Relaxed structures: VMnAlC

The amount of Sn in VMnAlC was varied, by putting it in place of one Al atom (next to 6 Al and 6 Mn) in cells of 32 and 16 atoms. In each cell the atoms and the lattice relaxed.

Sn substituting for Al (next to 6 Al and 6 Mn) in VMnAlC (P-6m2), 12.5% Sn, spin-polarized, relaxed in PBE (VASP):
{"group": "P-6m2", "cell": {"a": 5.825, "c": 12.712}, "sites": [["Al", "1e", "2/3", "1/3", 0], ["Al", "3j", 0.1664, 0.3328, 0], ["Al", "3k", 0.0016, 0.5008, 0.5], ["C", "2h", "1/3", "2/3", 0.2569], ["C", "6n", 0.334, 0.167, 0.2588], ["Mn", "2i", "2/3", "1/3", 0.3375], ["Mn", "6n", 0.1693, 0.3385, 0.3349], ["Sn", "1b", 0, 0, 0.5], ["V", "2g", 0, 0, 0.1697], ["V", "6n", 0.5008, 0.0015, 0.169]]}

Sn substituting for Al (next to 6 Al and 6 Mn) in VMnAlC (P-6m2), 25% Sn, spin-polarized, relaxed in PBE (VASP):
16
Lattice="2.947 0 0 -1.4735 2.5522 0 0 0 25.4001" pbc="T T T"
V 0 1.701 2.055
C 0 0 3.177
Mn 1.473 0.851 4.122
Sn 0 1.701 6.35
Mn 1.473 0.851 8.579
C 0 0 9.523
V 0 1.701 10.645
Al 1.473 0.851 12.787
V 0 1.701 14.923
C 0 0 16.04
Mn 1.473 0.851 17.016
Al 0 1.701 19.05
Mn 1.473 0.851 21.084
C 0 0 22.061
V 0 1.701 23.177
Al 1.473 0.851 25.314
